Relaxed structures: PdAl

In PdAl, every Pd atom was replaced by Ni, Rh, Ag or Au. Each began in the structure of PdAl, and the atoms and the lattice relaxed within its symmetry.

PdAl (P213), relaxed in r2SCAN-L (VASP):
{"group": "P2_13", "cell": {"a": 4.882}, "sites": [["Al", "4a", 0.0951, 0.5951, 0.9049], ["Pd", "4a", 0.1019, 0.1019, 0.1019]]}

PdAl (P213), relaxed in MS2 (VASP):
{"group": "P2_13", "cell": {"a": 4.855}, "sites": [["Al", "4a", 0.0945, 0.5945, 0.9055], ["Pd", "4a", 0.1025, 0.1025, 0.1025]]}

PdAl (P213), relaxed in HISS+SOC (our DFT code):
{"group": "P2_13", "cell": {"a": 4.853}, "sites": [["Al", "4a", 0.0937, 0.5937, 0.9063], ["Pd", "4a", 0.1035, 0.1035, 0.1035]]}

NiAl (P213), relaxed in r2SCAN-L (VASP):
{"group": "P2_13", "cell": {"a": 4.588}, "sites": [["Al", "4a", 0.0948, 0.5948, 0.9052], ["Ni", "4a", 0.1039, 0.1039, 0.1039]]}

NiAl (P213), relaxed in MS2 (VASP):
{"group": "P2_13", "cell": {"a": 4.567}, "sites": [["Al", "4a", 0.0942, 0.5942, 0.9058], ["Ni", "4a", 0.1038, 0.1038, 0.1038]]}

NiAl (P213), relaxed in HISS+SOC (our DFT code):
{"group": "P2_13", "cell": {"a": 4.556}, "sites": [["Al", "4a", 0.093, 0.593, 0.907], ["Ni", "4a", 0.1048, 0.1048, 0.1048]]}

RhAl (P213), relaxed in r2SCAN (our DFT code):
{"group": "P2_13", "cell": {"a": 4.789}, "sites": [["Al", "4a", 0.0934, 0.5934, 0.9066], ["Rh", "4a", 0.1048, 0.1048, 0.1048]]}

RhAl (P213), relaxed in PBEsol (our DFT code):
{"group": "P2_13", "cell": {"a": 4.779}, "sites": [["Al", "4a", 0.0934, 0.5934, 0.9066], ["Rh", "4a", 0.1047, 0.1047, 0.1047]]}

RhAl (P213), relaxed in r2SCAN-L (VASP):
{"group": "P2_13", "cell": {"a": 4.806}, "sites": [["Al", "4a", 0.0937, 0.5937, 0.9063], ["Rh", "4a", 0.1044, 0.1044, 0.1044]]}

RhAl (P213), relaxed in MS2 (VASP):
{"group": "P2_13", "cell": {"a": 4.782}, "sites": [["Al", "4a", 0.0936, 0.5936, 0.9064], ["Rh", "4a", 0.1051, 0.1051, 0.1051]]}

RhAl (P213), relaxed in HISS+SOC (our DFT code):
{"group": "P2_13", "cell": {"a": 4.76}, "sites": [["Al", "4a", 0.0925, 0.5925, 0.9075], ["Rh", "4a", 0.1058, 0.1058, 0.1058]]}

AgAl (P213), unstable to distortion according to a learned potential, relaxed in r2SCAN (our DFT code):
{"group": "P2_13", "cell": {"a": 5.102}, "sites": [["Ag", "4a", 0.0993, 0.0993, 0.0993], ["Al", "4a", 0.1011, 0.6011, 0.8989]]}

AgAl (P213), unstable to distortion according to a learned potential, relaxed in r2SCAN-L (VASP):
{"group": "P2_13", "cell": {"a": 5.124}, "sites": [["Ag", "4a", 0.0994, 0.0994, 0.0994], ["Al", "4a", 0.1014, 0.6014, 0.8986]]}

AgAl (P213), unstable to distortion according to a learned potential, relaxed in MS2 (VASP):
{"group": "P2_13", "cell": {"a": 5.084}, "sites": [["Ag", "4a", 0.0996, 0.0996, 0.0996], ["Al", "4a", 0.1001, 0.6001, 0.8999]]}

AgAl (P213), unstable to distortion according to a learned potential, relaxed in HISS+SOC (our DFT code):
{"group": "P2_13", "cell": {"a": 5.12}, "sites": [["Ag", "4a", 0.101, 0.101, 0.101], ["Al", "4a", 0.1014, 0.6014, 0.8986]]}

AuAl (P213), unstable to distortion according to a learned potential, relaxed in r2SCAN (our DFT code):
{"group": "P2_13", "cell": {"a": 5.096}, "sites": [["Al", "4a", 0.0934, 0.5934, 0.9066], ["Au", "4a", 0.0757, 0.0757, 0.0757]]}

AuAl (P213), unstable to distortion according to a learned potential, relaxed in PBEsol (our DFT code):
{"group": "P2_13", "cell": {"a": 5.077}, "sites": [["Al", "4a", 0.0926, 0.5926, 0.9074], ["Au", "4a", 0.0778, 0.0778, 0.0778]]}

AuAl (P213), unstable to distortion according to a learned potential, relaxed in r2SCAN-L (VASP):
{"group": "P2_13", "cell": {"a": 5.131}, "sites": [["Al", "4a", 0.0906, 0.5906, 0.9094], ["Au", "4a", 0.0718, 0.0718, 0.0718]]}

AuAl (P213), unstable to distortion according to a learned potential, relaxed in MS2 (VASP):
{"group": "P2_13", "cell": {"a": 5.064}, "sites": [["Al", "4a", 0.0944, 0.5944, 0.9056], ["Au", "4a", 0.081, 0.081, 0.081]]}

AuAl (P213), unstable to distortion according to a learned potential, relaxed in HISS+SOC (our DFT code):
{"group": "P2_13", "cell": {"a": 5.07}, "sites": [["Al", "4a", 0.0969, 0.5969, 0.9031], ["Au", "4a", 0.0804, 0.0804, 0.0804]]}

RhAl (P213), held on the lattice of PdAl, relaxed in r2SCAN (our DFT code):
{"group": "P2_13", "cell": {"a": 4.864}, "sites": [["Al", "4a", 0.0927, 0.5927, 0.9073], ["Rh", "4a", 0.1063, 0.1063, 0.1063]]}

RhAl (P213), held on the lattice of PdAl, relaxed in PBEsol (our DFT code):
{"group": "P2_13", "cell": {"a": 4.85}, "sites": [["Al", "4a", 0.0928, 0.5928, 0.9072], ["Rh", "4a", 0.1061, 0.1061, 0.1061]]}

RhAl (P213), held on the lattice of PdAl, relaxed in r2SCAN-L (VASP):
{"group": "P2_13", "cell": {"a": 4.882}, "sites": [["Al", "4a", 0.093, 0.5929, 0.9071], ["Rh", "4a", 0.106, 0.106, 0.106]]}

RhAl (P213), held on the lattice of PdAl, relaxed in MS2 (VASP):
{"group": "P2_13", "cell": {"a": 4.855}, "sites": [["Al", "4a", 0.093, 0.593, 0.907], ["Rh", "4a", 0.1064, 0.1064, 0.1064]]}

RhAl (P213), held on the lattice of PdAl, relaxed in HISS+SOC (our DFT code):
{"group": "P2_13", "cell": {"a": 4.853}, "sites": [["Al", "4a", 0.0915, 0.5915, 0.9085], ["Rh", "4a", 0.1077, 0.1077, 0.1077]]}
